Relaxed structures: Pd8AuSn2

In Pd8AuSn2, one Sn atom in 6 was replaced by Al, Ga or In. All runs used one cell of 33 atoms, in which the atoms and the lattice relaxed.

Pd8AuSn2 (P-1), relaxed in r2SCAN:
{"group": "P-1", "cell": {"a": 4.11, "b": 6.487, "c": 7.358, "alpha": 108.93, "beta": 106.17, "gamma": 90.07}, "sites": [["Au", "1a", 0, 0, 0], ["Pd", "2i", 0.0967, 0.4582, 0.1929], ["Pd", "2i", 0.1754, 0.914, 0.3505], ["Pd", "2i", 0.3514, 0.7906, 0.7032], ["Pd", "2i", 0.4627, 0.2714, 0.9247], ["Sn", "2i", 0.2846, 0.3335, 0.5693]]}

Pd8AuSn2 (P-1), relaxed in PBEsol:
{"group": "P-1", "cell": {"a": 4.066, "b": 6.418, "c": 7.316, "alpha": 108.55, "beta": 106.11, "gamma": 90.04}, "sites": [["Au", "1a", 0, 0, 0], ["Pd", "2i", 0.0954, 0.4577, 0.1904], ["Pd", "2i", 0.1755, 0.9132, 0.3509], ["Pd", "2i", 0.3533, 0.7945, 0.707], ["Pd", "2i", 0.4623, 0.2714, 0.9239], ["Sn", "2i", 0.2836, 0.3349, 0.5674]]}

Al substituting for Sn in Pd8AuSn2 (P-1), 1 in 6, relaxed in r2SCAN:
33
Lattice="2.1623 -4.1077 -6.1063 -4.8573 2.0505 -6.0457 7.0117 6.1492 -0.0526" pbc="T T T"
Pd -1.015 -0.058 -10.862
Pd 3.21 2.036 -10.561
Sn 0.578 2.045 -10.144
Pd 4.677 4.096 -9.431
Pd 1.724 -0.069 -8.911
Pd 1.799 4.1 -8.884
Sn 5.933 2.069 -8.194
Sn -1.08 -0.027 -8.128
Pd 3.282 2.023 -7.785
Pd 3.28 6.184 -7.767
Pd 0.531 -2.051 -7.36
Pd 0.538 2.042 -7.355
Pd 4.816 -0.012 -6.653
Pd 4.793 4.103 -6.656
Pd -2.182 2.045 -6.524
Au 2.161 -0.009 -6.1
Au 2.157 4.093 -6.098
Pd -0.497 0.023 -5.552
Pd 6.522 2.049 -5.621
Pd -0.493 4.067 -5.537
Pd 3.763 2.036 -4.848
Pd 3.834 6.206 -4.817
Pd 1.047 -2.043 -4.446
Pd 0.971 2.039 -4.403
Al -1.56 2.054 -4.075
Sn 5.419 4.093 -4.105
Pd 2.524 -0.009 -3.297
Pd 2.523 4.098 -3.32
Pd -0.457 0.062 -2.818
Sn 3.753 2.043 -2.054
Pd 1.117 2.038 -1.645
Pd 5.392 4.1 -1.313
Au 0.006 0.006 -0.01

Al substituting for Sn in Pd8AuSn2 (P-1), 1 in 6, relaxed in PBEsol:
33
Lattice="2.1124 -4.0588 -6.0403 -4.8818 2.0261 -6.0287 6.9864 6.0759 -0.0037" pbc="T T T"
Pd -1.114 -0.051 -10.806
Pd 3.117 2.012 -10.447
Sn 0.488 2.02 -10.049
Pd 4.578 4.047 -9.321
Pd 1.692 -0.059 -8.819
Pd 1.749 4.051 -8.795
Sn -1.117 -0.026 -8.076
Sn 5.872 2.045 -8.093
Pd 3.223 2.004 -7.693
Pd 3.22 6.104 -7.677
Pd 0.498 -2.025 -7.28
Pd 0.503 2.017 -7.268
Pd 4.756 -0.009 -6.567
Pd 4.736 4.053 -6.569
Pd -2.219 2.018 -6.494
Au 2.109 -0.009 -6.034
Au 2.106 4.045 -6.031
Pd -0.54 0.023 -5.503
Pd 6.455 2.025 -5.526
Pd -0.538 4.017 -5.489
Pd 3.7 2.012 -4.803
Pd 3.759 6.123 -4.778
Pd 1.005 -2.02 -4.401
Pd 0.938 2.015 -4.363
Al -1.598 2.029 -4.044
Sn 5.356 4.044 -4.024
Pd 2.472 -0.009 -3.255
Pd 2.47 4.048 -3.275
Pd -0.437 0.053 -2.791
Sn 3.741 2.019 -2.017
Pd 1.11 2.015 -1.624
Pd 5.381 4.051 -1.242
Au 0.003 0.006 -0.009

Ga substituting for Sn in Pd8AuSn2 (P-1), 1 in 6, relaxed in r2SCAN:
33
Lattice="2.1721 -4.1045 -6.1161 -4.8562 2.0487 -6.0469 7.0214 6.1452 -0.0614" pbc="T T T"
Pd -1.002 -0.079 -10.86
Pd 3.22 2.028 -10.577
Sn 0.586 2.032 -10.16
Pd 4.627 4.093 -9.429
Pd 1.736 -0.073 -8.925
Pd 1.778 4.097 -8.89
Sn 5.941 2.084 -8.201
Sn -1.081 -0.042 -8.135
Pd 3.286 2.019 -7.799
Pd 3.282 6.183 -7.783
Pd 0.548 2.03 -7.367
Pd 0.548 -2.05 -7.344
Pd 4.832 -0.01 -6.668
Pd 4.807 4.103 -6.665
Pd -2.178 2.039 -6.554
Au 2.182 -0.016 -6.111
Au 2.173 4.098 -6.109
Pd -0.481 0.018 -5.565
Pd 6.539 2.048 -5.627
Pd -0.479 4.069 -5.557
Pd 3.784 2.036 -4.862
Pd 3.845 6.221 -4.811
Pd 1.047 -2.036 -4.452
Pd 1.015 2.039 -4.42
Ga -1.514 2.052 -4.111
Sn 5.428 4.102 -4.113
Pd 2.545 -0.014 -3.31
Pd 2.546 4.101 -3.328
Pd -0.456 0.067 -2.817
Sn 3.763 2.041 -2.066
Pd 1.127 2.035 -1.65
Pd 5.394 4.108 -1.319
Au 0.007 0.005 -0.004

Ga substituting for Sn in Pd8AuSn2 (P-1), 1 in 6, relaxed in PBEsol:
33
Lattice="2.1212 -4.058 -6.0467 -4.8777 2.0253 -6.0263 6.9917 6.075 -0.0123" pbc="T T T"
Pd -1.1 -0.061 -10.802
Pd 3.129 2.009 -10.457
Sn 0.499 2.014 -10.056
Pd 4.555 4.046 -9.322
Pd 1.705 -0.06 -8.828
Pd 1.743 4.051 -8.799
Sn -1.115 -0.034 -8.079
Sn 5.879 2.053 -8.099
Pd 3.229 2 -7.702
Pd 3.224 6.106 -7.687
Pd 0.51 -2.025 -7.273
Pd 0.514 2.011 -7.275
Pd 4.768 -0.009 -6.578
Pd 4.746 4.054 -6.577
Pd -2.211 2.015 -6.509
Au 2.126 -0.015 -6.04
Au 2.119 4.05 -6.038
Pd -0.526 0.017 -5.513
Pd 6.467 2.025 -5.532
Pd -0.524 4.023 -5.502
Pd 3.712 2.012 -4.811
Pd 3.768 6.131 -4.775
Pd 1.007 -2.017 -4.405
Pd 0.967 2.015 -4.376
Ga -1.571 2.028 -4.059
Sn 5.362 4.05 -4.031
Pd 2.481 -0.011 -3.261
Pd 2.483 4.05 -3.28
Pd -0.435 0.054 -2.791
Sn 3.748 2.017 -2.027
Pd 1.116 2.014 -1.628
Pd 5.381 4.057 -1.248
Au 0.005 0.006 -0.006

In substituting for Sn in Pd8AuSn2 (P-1), 1 in 6, relaxed in r2SCAN:
33
Lattice="2.1492 -4.1208 -6.114 -4.9054 2.0563 -6.0806 7.0463 6.1676 -0.0244" pbc="T T T"
Pd -1.133 0.012 -10.954
Pd 3.172 2.043 -10.561
Sn 0.528 2.041 -10.174
Pd 4.665 4.103 -9.431
Pd 1.769 0.005 -8.897
Pd 1.748 4.107 -8.905
Sn 5.929 2.06 -8.178
Sn -1.125 -0.018 -8.145
Pd 3.272 2.059 -7.779
Pd 3.268 6.156 -7.77
Pd 0.505 2.053 -7.367
Pd 0.524 -2.059 -7.334
Pd 4.808 0.002 -6.657
Pd 4.808 4.102 -6.652
Pd -2.242 2.046 -6.63
Au 2.145 0.01 -6.11
Au -4.895 2.053 -6.078
Au 2.141 4.097 -6.111
Pd -0.517 0.006 -5.567
Pd 6.539 2.048 -5.603
Pd -0.52 4.105 -5.563
Pd 3.767 6.144 -4.865
Pd 3.789 2.053 -4.836
Pd 1.029 -2.061 -4.443
Pd 1.023 2.052 -4.443
Sn 5.434 4.118 -4.089
In -1.658 2.057 -4.027
Pd 2.53 -0.006 -3.318
Pd 2.522 4.11 -3.313
Pd -0.376 -0.009 -2.785
Sn 3.758 2.052 -2.044
Pd 1.115 2.059 -1.667
Pd 5.412 4.108 -1.287

In substituting for Sn in Pd8AuSn2 (P-1), 1 in 6, relaxed in PBEsol:
33
Lattice="2.1054 -4.0719 -6.0504 -4.9205 2.0323 -6.058 7.0176 6.0947 0.0162" pbc="T T T"
Pd -1.207 0.01 -10.889
Pd 3.093 2.02 -10.454
Sn 0.453 2.018 -10.078
Pd 4.57 4.055 -9.328
Pd 1.733 0.003 -8.812
Pd 1.713 4.058 -8.817
Sn -1.154 -0.018 -8.09
Sn 5.871 2.036 -8.082
Pd 3.219 2.034 -7.694
Pd 3.214 6.085 -7.686
Pd 0.496 -2.034 -7.252
Pd 0.478 2.028 -7.283
Pd 4.755 0.002 -6.577
Pd -2.267 2.022 -6.589
Pd 4.754 4.054 -6.571
Au -4.912 2.03 -6.056
Au 2.102 0.008 -6.047
Au 2.097 4.05 -6.047
Pd -0.551 0.006 -5.521
Pd 6.476 2.024 -5.514
Pd -0.553 4.056 -5.517
Pd 3.726 2.028 -4.798
Pd 3.708 6.073 -4.822
Pd 0.994 -2.036 -4.4
Pd 0.986 2.028 -4.4
In -1.688 2.033 -3.995
Sn 5.374 4.067 -4.015
Pd 2.48 -0.006 -3.278
Pd 2.473 4.061 -3.274
Pd -0.37 -0.007 -2.763
Sn 3.748 2.029 -2.014
Pd 1.109 2.034 -1.645
Pd 5.399 4.061 -1.224
